Relaxed structures: InAl3

In InAl3, a fraction x of the Al atoms was replaced by Ga. Every composition used one cell of 8 atoms with 6 of these sites, and the atoms and the lattice relaxed.

InAl3 (Pmmm), relaxed in PBE (GPAW):
{"group": "Pmmm", "cell": {"a": 2.985, "b": 4.009, "c": 6.486}, "sites": [["Al", "1c", 0, 0, 0.5], ["Al", "2t", 0.5, 0.5, 0.2818], ["In", "1a", 0, 0, 0]]}

InAlGa2 (Pmmm), relaxed in PBE (GPAW):
{"group": "Pmmm", "cell": {"a": 3.055, "b": 3.998, "c": 6.711}, "sites": [["Al", "1c", 0, 0, 0.5], ["Ga", "2t", 0.5, 0.5, 0.2828], ["In", "1a", 0, 0, 0]]}

InGa3 (Pmmm), relaxed in PBE (GPAW):
{"group": "Pmmm", "cell": {"a": 3.112, "b": 4.155, "c": 6.505}, "sites": [["Ga", "1c", 0, 0, 0.5], ["Ga", "2t", 0.5, 0.5, 0.2741], ["In", "1a", 0, 0, 0]]}
